Relaxed structures: Sr2ScPt4Zn3

One point defect at a time was put into Sr2ScPt4Zn3: Sc vacancy; Zn-on-Sc antisite. The perfect cell has 40 atoms. Its lattice was held, and the atoms relaxed.

Sr2ScPt4Zn3 (P-4m2), relaxed in r2SCAN:
{"group": "P-4m2", "cell": {"a": 4.242, "c": 11.198}, "sites": [["Pt", "1c", 0.5, 0.5, 0.5], ["Pt", "1d", 0, 0, 0.5], ["Pt", "2g", 0, 0.5, 0.8561], ["Sc", "1a", 0, 0, 0], ["Sr", "2g", 0, 0.5, 0.2699], ["Zn", "1b", 0.5, 0.5, 0], ["Zn", "2g", 0, 0.5, 0.6259]]}

Sr2ScPt4Zn3 (P-4m2), relaxed in PBEsol:
{"group": "P-4m2", "cell": {"a": 4.189, "c": 11.205}, "sites": [["Pt", "1c", 0.5, 0.5, 0.5], ["Pt", "1d", 0, 0, 0.5], ["Pt", "2g", 0, 0.5, 0.8557], ["Sc", "1a", 0, 0, 0], ["Sr", "2g", 0, 0.5, 0.2692], ["Zn", "1b", 0.5, 0.5, 0], ["Zn", "2g", 0, 0.5, 0.6278]]}

A neutral Sc vacancy in Sr2ScPt4Zn3 (P-4m2), 40-atom cell, relaxed in r2SCAN:
{"group": "I-4m2", "cell": {"a": 8.485, "c": 22.395}, "sites": [["Pt", "2c", 0, 0.5, 0.25], ["Pt", "2d", 0, 0.5, 0.75], ["Pt", "4e", 0, 0, 0.2494], ["Pt", "8h", 0.2492, 0.2508, 0.25], ["Pt", "8i", 0, 0.2511, 0.9291], ["Pt", "8i", 0, 0.2527, 0.4294], ["Sc", "2b", 0, 0, 0.5], ["Sc", "4f", 0, 0.5, 0.5043], ["Sr", "8i", 0, 0.2467, 0.1299], ["Sr", "8i", 0, 0.2529, 0.6347], ["Zn", "8g", 0.244, 0.244, 0], ["Zn", "8i", 0, 0.2496, 0.8131], ["Zn", "8i", 0, 0.2509, 0.3136]]}

A neutral Sc vacancy in Sr2ScPt4Zn3 (P-4m2), 40-atom cell, relaxed in PBEsol:
{"group": "I-4m2", "cell": {"a": 8.378, "c": 22.41}, "sites": [["Pt", "2c", 0, 0.5, 0.25], ["Pt", "2d", 0, 0.5, 0.75], ["Pt", "4e", 0, 0, 0.2495], ["Pt", "8h", 0.2494, 0.2506, 0.25], ["Pt", "8i", 0, 0.2493, 0.929], ["Pt", "8i", 0, 0.2529, 0.4293], ["Sc", "2b", 0, 0, 0.5], ["Sc", "4f", 0, 0.5, 0.5045], ["Sr", "8i", 0, 0.2472, 0.1298], ["Sr", "8i", 0, 0.2529, 0.6342], ["Zn", "8g", 0.2436, 0.2436, 0], ["Zn", "8i", 0, 0.2496, 0.8141], ["Zn", "8i", 0, 0.2508, 0.3145]]}

A neutral Zn-on-Sc antisite in Sr2ScPt4Zn3 (P-4m2), 40-atom cell, relaxed in r2SCAN:
{"group": "I-4m2", "cell": {"a": 8.485, "c": 22.395}, "sites": [["Pt", "2c", 0, 0.5, 0.25], ["Pt", "2d", 0, 0.5, 0.75], ["Pt", "4e", 0, 0, 0.2497], ["Pt", "8h", 0.2499, 0.2501, 0.75], ["Pt", "8i", 0, 0.246, 0.9296], ["Pt", "8i", 0, 0.2527, 0.429], ["Sc", "2b", 0, 0, 0.5], ["Sc", "4f", 0, 0.5, 0.5033], ["Sr", "8i", 0, 0.2487, 0.132], ["Sr", "8i", 0, 0.252, 0.6348], ["Zn", "2a", 0, 0, 0], ["Zn", "8g", 0.247, 0.247, 0], ["Zn", "8i", 0, 0.2495, 0.8135], ["Zn", "8i", 0, 0.2506, 0.3132]]}

A neutral Zn-on-Sc antisite in Sr2ScPt4Zn3 (P-4m2), 40-atom cell, relaxed in PBEsol:
{"group": "I-4m2", "cell": {"a": 8.378, "c": 22.41}, "sites": [["Pt", "2c", 0, 0.5, 0.25], ["Pt", "2d", 0, 0.5, 0.75], ["Pt", "4e", 0, 0, 0.2498], ["Pt", "8h", 0.25, 0.25, 0.25], ["Pt", "8i", 0, 0.2459, 0.9291], ["Pt", "8i", 0, 0.2527, 0.4289], ["Sc", "2b", 0, 0, 0.5], ["Sc", "4f", 0, 0.5, 0.5033], ["Sr", "8i", 0, 0.2488, 0.1318], ["Sr", "8i", 0, 0.2518, 0.6344], ["Zn", "2a", 0, 0, 0], ["Zn", "8g", 0.2467, 0.2467, 0], ["Zn", "8i", 0, 0.2495, 0.8143], ["Zn", "8i", 0, 0.2507, 0.3142]]}
